Relaxed structures: HfZrMoN3

One point defect at a time was put into HfZrMoN3: N vacancy (site 1 of 6); Zr vacancy (site 1 of 2); Hf vacancy (site 1 of 2). The perfect cell has 48 atoms. Its lattice was held, and the atoms relaxed.

HfZrMoN3 (P3m1), relaxed in LDA (VASP):
{"group": "P3m1", "cell": {"a": 3.033, "c": 16.23}, "sites": [["Hf", "1b", "1/3", "2/3", 0.0855], ["Hf", "1b", "1/3", "2/3", 0.7486], ["Mo", "1b", "1/3", "2/3", 0.4154], ["Mo", "1c", "2/3", "1/3", 0.2503], ["N", "1a", 0, 0, 0.0044], ["N", "1a", 0, 0, 0.1752], ["N", "1a", 0, 0, 0.3327], ["N", "1a", 0, 0, 0.4897], ["N", "1a", 0, 0, 0.666], ["N", "1a", 0, 0, 0.8318], ["Zr", "1c", "2/3", "1/3", 0.5818], ["Zr", "1c", "2/3", "1/3", 0.9185]]}

A neutral N vacancy (site 1 of 6) in HfZrMoN3 (P3m1), 48-atom cell, relaxed in LDA (VASP):
{"group": "P3m1", "cell": {"a": 6.065, "c": 16.23}, "sites": [["Hf", "1c", "2/3", "1/3", 0.0844], ["Hf", "1c", "2/3", "1/3", 0.748], ["Hf", "3d", 0.1665, 0.333, 0.7496], ["Hf", "3d", 0.1688, 0.3376, 0.0862], ["Mo", "1b", "1/3", "2/3", 0.2521], ["Mo", "1c", "2/3", "1/3", 0.4148], ["Mo", "3d", 0.1666, 0.3331, 0.4151], ["Mo", "3d", 0.3327, 0.1664, 0.2486], ["N", "1a", 0, 0, 0.1739], ["N", "1a", 0, 0, 0.3325], ["N", "1a", 0, 0, 0.4894], ["N", "1a", 0, 0, 0.666], ["N", "1a", 0, 0, 0.834], ["N", "3d", 0.0003, 0.5001, 0.0046], ["N", "3d", 0.0008, 0.5004, 0.6664], ["N", "3d", 0.0023, 0.5011, 0.175], ["N", "3d", 0.5002, 0.0004, 0.4894], ["N", "3d", 0.5003, 0.0005, 0.8325], ["N", "3d", 0.5011, 0.0022, 0.3324], ["Zr", "1b", "1/3", "2/3", 0.582], ["Zr", "1b", "1/3", "2/3", 0.9201], ["Zr", "3d", 0.333, 0.1665, 0.5819], ["Zr", "3d", 0.3364, 0.1682, 0.9179]]}

A neutral Zr vacancy (site 1 of 2) in HfZrMoN3 (P3m1), 48-atom cell, relaxed in LDA (VASP):
{"group": "P3m1", "cell": {"a": 6.065, "c": 16.23}, "sites": [["Hf", "1b", "1/3", "2/3", 0.0845], ["Hf", "1b", "1/3", "2/3", 0.7514], ["Hf", "3d", 0.3295, 0.1647, 0.7458], ["Hf", "3d", 0.3331, 0.1666, 0.0849], ["Mo", "1a", 0, 0, 0.2495], ["Mo", "1b", "1/3", "2/3", 0.411], ["Mo", "3d", 0.3313, 0.1656, 0.4185], ["Mo", "3d", 0.5002, 0.0005, 0.2508], ["N", "1c", "2/3", "1/3", 0.0032], ["N", "1c", "2/3", "1/3", 0.1759], ["N", "1c", "2/3", "1/3", 0.335], ["N", "1c", "2/3", "1/3", 0.4926], ["N", "1c", "2/3", "1/3", 0.664], ["N", "1c", "2/3", "1/3", 0.8307], ["N", "3d", 0.1636, 0.3273, 0.3333], ["N", "3d", 0.1661, 0.3322, 0.8319], ["N", "3d", 0.1667, 0.3335, 0.0037], ["N", "3d", 0.167, 0.3339, 0.1755], ["N", "3d", 0.1702, 0.3405, 0.6665], ["N", "3d", 0.1728, 0.3457, 0.4888], ["Zr", "1a", 0, 0, 0.917], ["Zr", "3d", 0.0092, 0.5046, 0.584], ["Zr", "3d", 0.5005, 0.0011, 0.9173]]}

A neutral Hf vacancy (site 1 of 2) in HfZrMoN3 (P3m1), 48-atom cell, relaxed in LDA (VASP):
{"group": "P3m1", "cell": {"a": 6.065, "c": 16.23}, "sites": [["Hf", "1a", 0, 0, 0.7503], ["Hf", "3d", 0.0013, 0.5006, 0.75], ["Hf", "3d", 0.505, 0.01, 0.083], ["Mo", "1a", 0, 0, 0.4159], ["Mo", "1c", "2/3", "1/3", 0.2554], ["Mo", "3d", 0.0005, 0.5002, 0.415], ["Mo", "3d", 0.1655, 0.3311, 0.2466], ["N", "1b", "1/3", "2/3", 0.0068], ["N", "1b", "1/3", "2/3", 0.1722], ["N", "1b", "1/3", "2/3", 0.3303], ["N", "1b", "1/3", "2/3", 0.4887], ["N", "1b", "1/3", "2/3", 0.6672], ["N", "1b", "1/3", "2/3", 0.8333], ["N", "3d", 0.3269, 0.1634, 0.3321], ["N", "3d", 0.3313, 0.1657, 0.8323], ["N", "3d", 0.3334, 0.1667, 0.4892], ["N", "3d", 0.3338, 0.1669, 0.667], ["N", "3d", 0.3436, 0.1718, 0.0034], ["N", "3d", 0.3491, 0.1746, 0.1765], ["Zr", "1c", "2/3", "1/3", 0.5826], ["Zr", "1c", "2/3", "1/3", 0.9152], ["Zr", "3d", 0.1649, 0.3299, 0.9213], ["Zr", "3d", 0.1666, 0.3332, 0.5824]]}
